Relaxed structures: YNbO4

One point defect at a time was put into YNbO4: O vacancy (site 1 of 4); Nb vacancy; Li interstitial. The perfect cell has 24 atoms. Its lattice was held, and the atoms relaxed.

YNbO4 (P21), relaxed in r2SCAN (VASP):
{"group": "P2_1", "cell": {"a": 5.196, "b": 5.193, "c": 5.38, "beta": 97.84}, "sites": [["Nb", "2a", 0.2838, 0.4398, 0.4624], ["O", "2a", 0.0415, 0.2047, 0.5733], ["O", "2a", 0.1256, 0.3771, 0.1142], ["O", "2a", 0.4391, 0.72, 0.7053], ["O", "2a", 0.4687, 0.742, 0.2635], ["Y", "2a", 0.2714, 0.0164, 0.9627]]}

A neutral O vacancy (site 1 of 4) in YNbO4 (P21), 24-atom cell, relaxed in r2SCAN (VASP):
23
Lattice="4.3883 0 5.3905 -5.1958 5.1933 -0.0719 -5.1958 -5.1933 -0.0719" pbc="T T T"
Y -6.663 -2.521 0.105
Y -6.589 2.704 0.077
O -4.614 1.975 0.55
O -4.779 -3.427 0.702
O -3.021 -1.36 1.305
O -2.957 3.864 1.345
O -7.653 1.16 1.42
O -2.497 1.146 1.562
O -0.534 -1.433 2.226
O -5.772 -1.594 2.251
Nb -3.987 -2.856 2.359
Nb -4.067 2.306 2.421
Nb -7.068 -0.309 2.753
Nb -1.943 -0.326 2.847
O -5.456 1.104 3.009
O -3.457 -1.422 3.726
O -3.497 3.75 3.707
O -3.205 -3.94 3.826
O -3.012 1.271 3.899
O -1.295 -0.683 4.701
O -1.397 4.618 4.698
Y -4.555 0.084 5.07
Y 0.627 0.083 5.173

A neutral O vacancy (site 1 of 4) in YNbO4 (P21), 24-atom cell, relaxed in PBEsol (VASP):
23
Lattice="4.349 0 5.3357 -5.1579 5.1769 -0.0642 -5.1579 -5.1769 -0.0642" pbc="T T T"
Y -6.636 -2.51 0.115
Y -6.537 2.695 0.088
O -4.539 2.012 0.496
O -4.717 -3.353 0.62
O -2.997 -1.358 1.318
O -2.935 3.867 1.349
O -7.617 1.163 1.405
O -2.459 1.125 1.538
O -0.537 -1.472 2.245
Nb -3.989 -2.83 2.326
O -5.747 -1.692 2.304
Nb -4.038 2.313 2.391
Nb -7.013 -0.298 2.757
Nb -1.948 -0.327 2.836
O -5.398 1.015 2.92
O -3.436 -1.419 3.702
O -3.488 3.735 3.708
O -3.206 -3.926 3.777
O -2.974 1.27 3.854
O -1.316 -0.646 4.697
O -1.413 4.642 4.706
Y -4.521 0.096 5.028
Y 0.625 0.076 5.132

A neutral Nb vacancy in YNbO4 (P21), 24-atom cell, spin-polarized, relaxed in r2SCAN (VASP):
23
Lattice="4.3883 0 5.3905 -5.1958 5.1933 -0.0719 -5.1958 -5.1933 -0.0719" pbc="T T T"
Y -6.529 2.868 0.12
O -4.429 -2.826 0.192
Y -6.785 -2.733 0.199
O -4.574 1.931 0.381
O -3.553 -1.774 0.779
O -5.827 -0.642 0.924
O -2.94 0.992 1.306
O -2.97 3.806 1.364
O -7.73 1.234 1.45
O -5.717 -1.634 2.018
Nb -3.894 -2.849 2.517
O -0.461 -1.797 2.458
Nb -4.103 2.384 2.455
Nb -7.032 -0.17 2.746
O -0.135 1.263 2.878
O -5.393 0.892 2.968
O -3.349 3.905 3.701
O -3.429 -1.575 3.83
O -2.989 -4.028 3.899
O -3.004 1.494 3.948
Y 0.272 0.013 4.715
O -1.195 4.629 4.713
Y -4.344 0.116 4.945

A neutral Nb vacancy in YNbO4 (P21), 24-atom cell, spin-polarized, relaxed in PBEsol (VASP):
23
Lattice="4.349 0 5.3357 -5.1579 5.1769 -0.0642 -5.1579 -5.1769 -0.0642" pbc="T T T"
Y -6.484 2.871 0.138
O -4.396 -2.827 0.219
Y -6.742 -2.724 0.208
O -4.535 1.944 0.366
O -3.531 -1.764 0.771
O -5.777 -0.644 0.93
O -2.935 1.002 1.292
O -7.666 1.23 1.438
O -2.949 3.803 1.356
O -5.673 -1.635 2.011
O -0.474 -1.799 2.42
Nb -4.069 2.37 2.437
Nb -3.874 -2.852 2.492
Nb -6.986 -0.175 2.73
O -0.161 1.251 2.848
O -5.353 0.89 2.949
O -3.335 3.886 3.682
O -3.401 -1.572 3.802
O -2.982 -4.025 3.871
O -2.972 1.487 3.917
Y 0.266 0.024 4.67
O -1.192 4.625 4.684
Y -4.308 0.114 4.904

A neutral Li interstitial in YNbO4 (P21), 24-atom cell, spin-polarized, relaxed in r2SCAN (VASP):
25
Lattice="4.3883 0 5.3905 -5.1958 5.1933 -0.0719 -5.1958 -5.1933 -0.0719" pbc="T T T"
Y -6.714 -2.558 0.099
Y -6.695 2.652 0.111
O -4.682 -3.247 0.482
O -4.68 1.938 0.506
O -3.017 -1.38 1.379
O -7.787 1.104 1.441
O -3.067 3.845 1.364
O -2.567 1.078 1.515
O -5.81 -1.72 2.237
O -0.644 -1.671 2.29
Nb -4.187 -2.868 2.365
Li 0.734 -0.483 2.408
Nb -4.112 2.209 2.377
Nb -7.063 -0.28 2.817
Nb -1.966 -0.34 2.869
O -5.436 0.901 2.913
O -0.295 0.871 2.992
O -3.53 -1.472 3.716
O 1.586 -1.499 3.794
O -3.152 -3.952 3.869
O -3.039 1.232 3.869
O -1.445 -0.663 4.75
O -1.439 4.583 4.766
Y -4.565 0.081 5.006
Y 0.57 0.041 5.188

A neutral Li interstitial in YNbO4 (P21), 24-atom cell, spin-polarized, relaxed in PBEsol (VASP):
25
Lattice="4.349 0 5.3357 -5.1579 5.1769 -0.0642 -5.1579 -5.1769 -0.0642" pbc="T T T"
Y -6.667 -2.547 0.11
Y -6.651 2.648 0.12
O -4.631 -3.211 0.461
O -4.635 1.954 0.475
O -2.995 -1.371 1.377
O -7.733 1.089 1.44
O -3.041 3.837 1.357
O -2.559 1.078 1.494
O -5.797 -1.727 2.248
O -0.639 -1.71 2.304
Nb -4.145 -2.865 2.351
Li 0.708 -0.485 2.366
Nb -4.106 2.211 2.351
Nb -7.022 -0.297 2.798
Nb -1.951 -0.324 2.857
O -5.407 0.861 2.873
O -0.298 0.869 2.95
O -3.509 -1.485 3.7
O -3.117 -3.954 3.834
O 1.599 -1.479 3.755
O -3.036 1.241 3.83
O -1.459 -0.626 4.743
O -1.432 4.573 4.749
Y -4.535 0.083 4.957
Y 0.565 0.045 5.144
